Crystal record: CaSm (R-3m)

The starting structure is that of Sm (I4/mmm), with half of the Sm replaced by Ca in one ordered arrangement.

PBE: plane-wave DFT (VASP), gave the structure
MACE-MPA-0: machine-learned potential, relaxed for itself
PBEsol: all-electron DFT (FLEUR), at the PBE geometry

Computing times, on virtual CPUs of a shared server
Method | k-points | One run
PBE (VASP) | 12×12×12 | not given
PBEsol (FLEUR) | 12×12×12 | 38 min on 2 CPUs
MACE-MPA-0 | n/a | under 1 s on 1 CPU
One run is the wall time to compute the 2-atom cell from scratch, at fixed geometry with those k-points, plus any analysis of its bands, orbitals and charges, which differs between methods.

The density of states is a broadened average over interpolated bands, and can be 20% or more from the value at the Fermi level itself. PBE: Without U the 4f levels lie too near the Fermi level. PBEsol: The open 4f shell is treated as ordinary bands, which puts it at or too near the Fermi level, so gaps aren't realistic. The Fermi velocity is from interpolated bands, which at times puts it 10 to 20% too low. The spins were started parallel, and another order may lie lower.

Property | PBE | MACE-MPA-0 | PBEsol
Formation energy (eV/atom) | 0.023 | 0.098 | n/a
Spin moment per atom (μB) | 3.32 | n/a | 3.32
Volume per atom (Å³) | 40.57 | 36.58 | n/a
Bulk modulus (GPa) | n/a | 22 | n/a
Density of states at E_F (states/eV per atom) | 4.05 | n/a | 5.01
Mean Fermi velocity (10⁵ m/s) | 0.9 | n/a | 0.8

It has no band gap in PBE, and the states at the Fermi level are mainly Sm f.

At 0 K, MACE-MPA-0 finds no imaginary vibration in a supercell of 64 atoms. In PBE it is unstable against its elements.

The crystal is trigonal (R-3m). Its primitive cell in extended XYZ format, in Å:
2
Lattice="3.3128 -1.9127 -0.0055 3.3128 1.9127 -0.0055 -2.198 0 6.4067" pbc="T T T"
Ca 0 0 0
Sm 2.214 0 3.198